Relaxed structures: TaNO

Films of TaNO with (100) faces were cut to different thicknesses. Each has the bulk's composition, and bare surfaces. The in-plane lattice was held at the bulk's, and all atoms relaxed.

The (100) surface of TaNO (P21/c), 4.9 Å film, relaxed in HSE06 (VASP):
12
Lattice="5.0258 0 0 0 5.1722 0 0 0 17.2719" pbc="T T F"
O 1.409 0.991 6.576
O 1.104 3.578 6.576
Ta 0.386 2.108 7.7
Ta 2.127 4.694 7.7
N 3.798 0.893 8.165
N 3.74 3.479 8.165
N 1.228 0.795 9.107
N 1.285 3.382 9.107
Ta 2.899 2.166 9.572
Ta 4.639 4.753 9.572
O 3.617 0.697 10.696
O 3.921 3.283 10.696

The (100) surface of TaNO (P21/c), 4.9 Å film, relaxed in PBEsol (Quantum ESPRESSO):
12
Lattice="5.0249 0 0 0 5.1724 0 0 0 17.2719" pbc="T T F"
O 1.426 1.005 6.58
O 1.086 3.592 6.58
Ta 0.385 2.113 7.711
Ta 2.127 4.699 7.711
N 3.799 0.885 8.147
N 3.738 3.471 8.147
N 1.226 0.804 9.125
N 1.287 3.39 9.125
Ta 2.898 2.162 9.561
Ta 4.64 4.748 9.561
O 3.599 0.683 10.692
O 3.939 3.269 10.692

The (100) surface of TaNO (P21/c), 4.9 Å film, relaxed in r2SCAN (VASP):
12
Lattice="5.0425 0 0 0 5.196 0 0 0 17.2719" pbc="T T F"
O 1.418 1 6.569
O 1.103 3.598 6.569
Ta 0.387 2.115 7.698
Ta 2.134 4.713 7.698
N 3.812 0.897 8.158
N 3.752 3.495 8.158
N 1.231 0.799 9.114
N 1.29 3.397 9.114
Ta 2.908 2.179 9.574
Ta 4.656 4.777 9.574
O 3.624 0.696 10.703
O 3.94 3.294 10.703

The (100) surface of TaNO (P21/c), 9.8 Å film, relaxed in HSE06 (VASP):
24
Lattice="5.0258 0 0 0 5.1722 0 0 0 22.1567" pbc="T T F"
O 1.394 0.978 6.54
O 1.118 3.564 6.54
Ta 0.363 2.098 7.672
Ta 2.15 4.684 7.672
N 3.792 0.895 8.265
N 3.747 3.481 8.265
N 1.222 0.786 9.017
N 1.291 3.372 9.017
Ta 2.794 2.133 9.631
Ta 4.744 4.719 9.631
O 3.376 0.425 10.74
O 4.163 3.011 10.74
O 1.65 2.108 11.417
O 0.863 4.694 11.417
Ta 2.231 0.4 12.525
Ta 0.282 2.986 12.525
N 3.804 1.747 13.139
N 3.734 4.333 13.139
N 1.234 1.638 13.892
N 1.279 4.224 13.892
Ta 4.663 0.435 14.485
Ta 2.875 3.021 14.485
O 3.631 1.555 15.617
O 3.907 4.141 15.617

The (100) surface of TaNO (P21/c), 9.8 Å film, relaxed in PBEsol (Quantum ESPRESSO):
24
Lattice="5.0249 0 0 0 5.1724 0 0 0 22.1567" pbc="T T F"
O 1.404 0.978 6.552
O 1.109 3.564 6.552
Ta 0.362 2.1 7.69
Ta 2.15 4.686 7.69
N 3.792 0.879 8.254
N 3.746 3.465 8.254
N 1.222 0.795 9.043
N 1.29 3.381 9.043
Ta 2.796 2.13 9.629
Ta 4.742 4.717 9.629
O 3.366 0.414 10.741
O 4.171 3.001 10.741
O 1.659 2.118 11.416
O 0.854 4.705 11.416
Ta 2.229 0.402 12.527
Ta 0.283 2.989 12.527
N 3.803 1.738 13.114
N 3.735 4.324 13.114
N 1.233 1.654 13.903
N 1.279 4.24 13.903
Ta 4.663 0.433 14.467
Ta 2.875 3.019 14.467
O 3.621 1.555 15.605
O 3.916 4.141 15.605

The (100) surface of TaNO (P21/c), 9.8 Å film, relaxed in r2SCAN (VASP):
24
Lattice="5.0425 0 0 0 5.196 0 0 0 22.1567" pbc="T T F"
O 1.401 0.986 6.528
O 1.12 3.584 6.528
Ta 0.363 2.109 7.664
Ta 2.158 4.707 7.664
N 3.804 0.903 8.252
N 3.76 3.501 8.252
N 1.226 0.794 9.018
N 1.295 3.392 9.018
Ta 2.803 2.147 9.627
Ta 4.761 4.745 9.627
O 3.388 0.426 10.739
O 4.176 3.024 10.739
O 1.655 2.118 11.418
O 0.866 4.716 11.418
Ta 2.24 0.397 12.53
Ta 0.281 2.995 12.53
N 3.817 1.75 13.139
N 3.747 4.348 13.139
N 1.239 1.641 13.905
N 1.282 4.239 13.905
Ta 4.68 0.435 14.493
Ta 2.884 3.033 14.493
O 3.641 1.558 15.629
O 3.923 4.156 15.629

The (100) surface of TaNO (P21/c), 14.7 Å film, relaxed in HSE06 (VASP):
36
Lattice="5.0258 0 0 0 5.1722 0 0 0 27.0416" pbc="T T F"
O 1.399 0.984 6.533
O 1.114 3.57 6.533
Ta 0.361 2.1 7.664
Ta 2.152 4.686 7.664
N 3.795 0.896 8.267
N 3.744 3.482 8.267
N 1.227 0.788 9.007
N 1.286 3.374 9.007
Ta 2.784 2.136 9.629
Ta 4.755 4.722 9.629
O 3.39 0.433 10.75
O 4.149 3.019 10.75
O 1.654 2.115 11.395
O 0.858 4.701 11.395
Ta 2.268 0.402 12.51
Ta 0.245 2.988 12.51
N 3.803 1.751 13.241
N 3.736 4.337 13.241
N 1.223 1.626 13.801
N 1.29 4.212 13.801
Ta 4.781 0.389 14.532
Ta 2.758 2.975 14.532
O 3.371 1.262 15.646
O 4.167 3.848 15.646
O 0.877 0.358 16.292
O 1.636 2.944 16.292
Ta 2.242 1.241 17.413
Ta 0.271 3.827 17.413
N 3.74 0.003 18.035
N 3.799 2.589 18.035
N 1.231 2.481 18.775
N 1.282 5.067 18.775
Ta 4.665 1.277 19.378
Ta 2.874 3.863 19.378
O 3.627 2.393 20.509
O 3.912 4.979 20.509

The (100) surface of TaNO (P21/c), 14.7 Å film, relaxed in PBEsol (Quantum ESPRESSO):
36
Lattice="5.0249 0 0 0 5.1724 0 0 0 27.0416" pbc="T T F"
O 1.405 0.974 6.55
O 1.107 3.56 6.55
Ta 0.36 2.095 7.688
Ta 2.152 4.681 7.688
N 3.794 0.875 8.262
N 3.744 3.461 8.262
N 1.227 0.79 9.038
N 1.285 3.377 9.038
Ta 2.786 2.127 9.632
Ta 4.751 4.714 9.632
O 3.382 0.419 10.757
O 4.155 3.005 10.757
O 1.659 2.118 11.401
O 0.853 4.704 11.401
Ta 2.265 0.402 12.519
Ta 0.247 2.988 12.519
N 3.802 1.737 13.221
N 3.736 4.323 13.221
N 1.223 1.64 13.821
N 1.289 4.226 13.821
Ta 4.778 0.389 14.523
Ta 2.76 2.975 14.523
O 3.366 1.259 15.64
O 4.172 3.845 15.64
O 0.87 0.372 16.285
O 1.643 2.958 16.285
Ta 2.239 1.25 17.409
Ta 0.274 3.836 17.409
N 3.74 0 18.004
N 3.798 2.587 18.004
N 1.231 2.502 18.78
N 1.281 5.089 18.78
Ta 4.665 1.282 19.354
Ta 2.873 3.868 19.354
O 3.62 2.403 20.492
O 3.918 4.989 20.492

The (100) surface of TaNO (P21/c), 14.7 Å film, relaxed in r2SCAN (VASP):
36
Lattice="5.0425 0 0 0 5.196 0 0 0 27.0416" pbc="T T F"
O 1.405 0.997 6.513
O 1.116 3.595 6.513
Ta 0.361 2.116 7.648
Ta 2.16 4.714 7.648
N 3.806 0.91 8.247
N 3.757 3.508 8.247
N 1.231 0.801 9
N 1.29 3.399 9
Ta 2.792 2.156 9.617
Ta 4.772 4.754 9.617
O 3.401 0.438 10.742
O 4.162 3.036 10.742
O 1.659 2.131 11.389
O 0.862 4.729 11.389
Ta 2.276 0.403 12.507
Ta 0.245 3.001 12.507
N 3.815 1.759 13.234
N 3.749 4.357 13.234
N 1.228 1.634 13.807
N 1.294 4.232 13.807
Ta 4.798 0.392 14.534
Ta 2.766 2.99 14.534
O 3.383 1.261 15.652
O 4.18 3.859 15.652
O 0.88 0.356 16.299
O 1.641 2.954 16.299
Ta 2.25 1.236 17.424
Ta 0.271 3.834 17.424
N 3.811 2.591 18.042
N 3.752 5.189 18.042
N 1.236 2.482 18.795
N 1.285 5.08 18.795
Ta 4.681 1.276 19.393
Ta 2.882 3.874 19.393
O 3.637 2.396 20.529
O 3.926 4.994 20.529
